Relaxed structures: NiFe

A uniaxial stress strained NiFe along [100]. Positive strain is tensile. The atoms and the rest of the lattice relaxed, so that the only stress is the imposed one.

NiFe (P4/mmm), -1.5% uniaxial strain along [100], spin-polarized, not the ground state, relaxed in PBEsol (VASP):
{"group": "Pmmm", "cell": {"a": 2.419, "b": 2.454, "c": 3.545}, "sites": [["Fe", "1a", 0, 0, 0], ["Ni", "1h", 0.5, 0.5, 0.5]]}

NiFe (P4/mmm), +1.5% uniaxial strain along [100], spin-polarized, not the ground state, relaxed in PBEsol (VASP):
{"group": "Pmmm", "cell": {"a": 2.457, "b": 2.492, "c": 3.488}, "sites": [["Fe", "1a", 0, 0, 0], ["Ni", "1h", 0.5, 0.5, 0.5]]}

NiFe (P4/mmm), +3% uniaxial strain along [100], spin-polarized, not the ground state, relaxed in PBEsol (VASP):
{"group": "Pmmm", "cell": {"a": 2.459, "b": 2.529, "c": 3.457}, "sites": [["Fe", "1a", 0, 0, 0], ["Ni", "1h", 0.5, 0.5, 0.5]]}

NiFe (P4/mmm), +3% uniaxial strain along [100], other dimensions held, spin-polarized, not the ground state, relaxed in PBEsol (VASP):
{"group": "Pmmm", "cell": {"a": 2.455, "b": 2.529, "c": 3.517}, "sites": [["Fe", "1a", 0, 0, 0], ["Ni", "1h", 0.5, 0.5, 0.5]]}
